Relaxed structures: Si2CGe

One point defect at a time was put into Si2CGe: C vacancy; C-on-Si antisite (next to 1 C); Ge-on-Si antisite (next to 1 C). The perfect cell has 28 atoms. Its lattice was held, and the atoms relaxed.

A neutral C vacancy in Si2CGe (R3m), 28-atom cell, relaxed in r2SCAN (VASP):
{"group": "R3", "cell": {"a": 9.349, "c": 17.609}, "sites": [["C", "9b", 0.0472, 0.8151, 0.7298], ["C", "9b", 0.1435, 0.435, 0.0615], ["Ge", "3a", 0, 0, 0.6956], ["Ge", "9b", 0.0441, 0.8097, 0.3562], ["Ge", "9b", 0.1248, 0.4065, 0.6923], ["Si", "3a", 0, 0, 0.0813], ["Si", "3a", 0, 0, 0.5577], ["Si", "9b", 0.034, 0.8563, 0.2176], ["Si", "9b", 0.061, 0.8109, 0.837], ["Si", "9b", 0.1454, 0.4172, 0.5567], ["Si", "9b", 0.1466, 0.4175, 0.1683]]}

A neutral C vacancy in Si2CGe (R3m), 28-atom cell, relaxed in PBEsol (VASP):
{"group": "R3", "cell": {"a": 9.279, "c": 17.678}, "sites": [["C", "9b", 0.0459, 0.814, 0.0152], ["C", "9b", 0.1437, 0.4353, 0.3466], ["Ge", "3a", 0, 0, 0.9818], ["Ge", "9b", 0.0443, 0.8089, 0.6418], ["Ge", "9b", 0.1249, 0.4065, 0.9784], ["Si", "3a", 0, 0, 0.3691], ["Si", "3a", 0, 0, 0.8441], ["Si", "9b", 0.0337, 0.8577, 0.5038], ["Si", "9b", 0.0607, 0.8101, 0.1221], ["Si", "9b", 0.1447, 0.416, 0.843], ["Si", "9b", 0.1483, 0.417, 0.453]]}

A neutral C-on-Si antisite (next to 1 C) in Si2CGe (R3m), 28-atom cell, relaxed in r2SCAN (VASP):
{"group": "R3", "cell": {"a": 9.349, "c": 17.609}, "sites": [["C", "3a", 0, 0, 0.024], ["C", "3a", 0, 0, 0.9322], ["C", "9b", 0.0462, 0.8094, 0.5803], ["C", "9b", 0.1421, 0.4301, 0.9154], ["Ge", "3a", 0, 0, 0.5453], ["Ge", "9b", 0.0458, 0.8126, 0.2094], ["Ge", "9b", 0.1438, 0.4298, 0.5494], ["Si", "3a", 0, 0, 0.41], ["Si", "9b", 0.0387, 0.8339, 0.068], ["Si", "9b", 0.0558, 0.8111, 0.6887], ["Si", "9b", 0.1433, 0.4224, 0.0237], ["Si", "9b", 0.1491, 0.4264, 0.4112]]}

A neutral C-on-Si antisite (next to 1 C) in Si2CGe (R3m), 28-atom cell, relaxed in PBEsol (VASP):
{"group": "R3", "cell": {"a": 9.279, "c": 17.678}, "sites": [["C", "3a", 0, 0, 0.7897], ["C", "3a", 0, 0, 0.8792], ["C", "9b", 0.0457, 0.8091, 0.437], ["C", "9b", 0.1421, 0.4302, 0.7723], ["Ge", "3a", 0, 0, 0.4028], ["Ge", "9b", 0.0457, 0.8126, 0.0668], ["Ge", "9b", 0.1441, 0.4302, 0.4072], ["Si", "3a", 0, 0, 0.2679], ["Si", "9b", 0.0379, 0.8348, 0.9254], ["Si", "9b", 0.0563, 0.8116, 0.5452], ["Si", "9b", 0.1437, 0.4223, 0.8803], ["Si", "9b", 0.1496, 0.426, 0.2693]]}

A neutral Ge-on-Si antisite (next to 1 C) in Si2CGe (R3m), 28-atom cell, relaxed in r2SCAN (VASP):
{"group": "R3", "cell": {"a": 9.349, "c": 17.609}, "sites": [["C", "3a", 0, 0, 0.9123], ["C", "9b", 0.048, 0.8098, 0.5817], ["C", "9b", 0.143, 0.4284, 0.9145], ["Ge", "3a", 0, 0, 0.0256], ["Ge", "3a", 0, 0, 0.5458], ["Ge", "9b", 0.048, 0.8089, 0.2126], ["Ge", "9b", 0.1431, 0.4289, 0.5453], ["Si", "3a", 0, 0, 0.4096], ["Si", "9b", 0.0467, 0.8098, 0.6893], ["Si", "9b", 0.0493, 0.805, 0.0772], ["Si", "9b", 0.142, 0.4286, 0.4095], ["Si", "9b", 0.1426, 0.4296, 0.0222]]}

A neutral Ge-on-Si antisite (next to 1 C) in Si2CGe (R3m), 28-atom cell, relaxed in PBEsol (VASP):
{"group": "R3", "cell": {"a": 9.279, "c": 17.678}, "sites": [["C", "3a", 0, 0, 0.7693], ["C", "9b", 0.048, 0.8098, 0.4383], ["C", "9b", 0.143, 0.4284, 0.7711], ["Ge", "3a", 0, 0, 0.4033], ["Ge", "3a", 0, 0, 0.8818], ["Ge", "9b", 0.048, 0.809, 0.0701], ["Ge", "9b", 0.1431, 0.4289, 0.4029], ["Si", "3a", 0, 0, 0.2678], ["Si", "9b", 0.0465, 0.8099, 0.5455], ["Si", "9b", 0.0495, 0.8046, 0.9352], ["Si", "9b", 0.1419, 0.4286, 0.2677], ["Si", "9b", 0.1425, 0.4298, 0.8783]]}
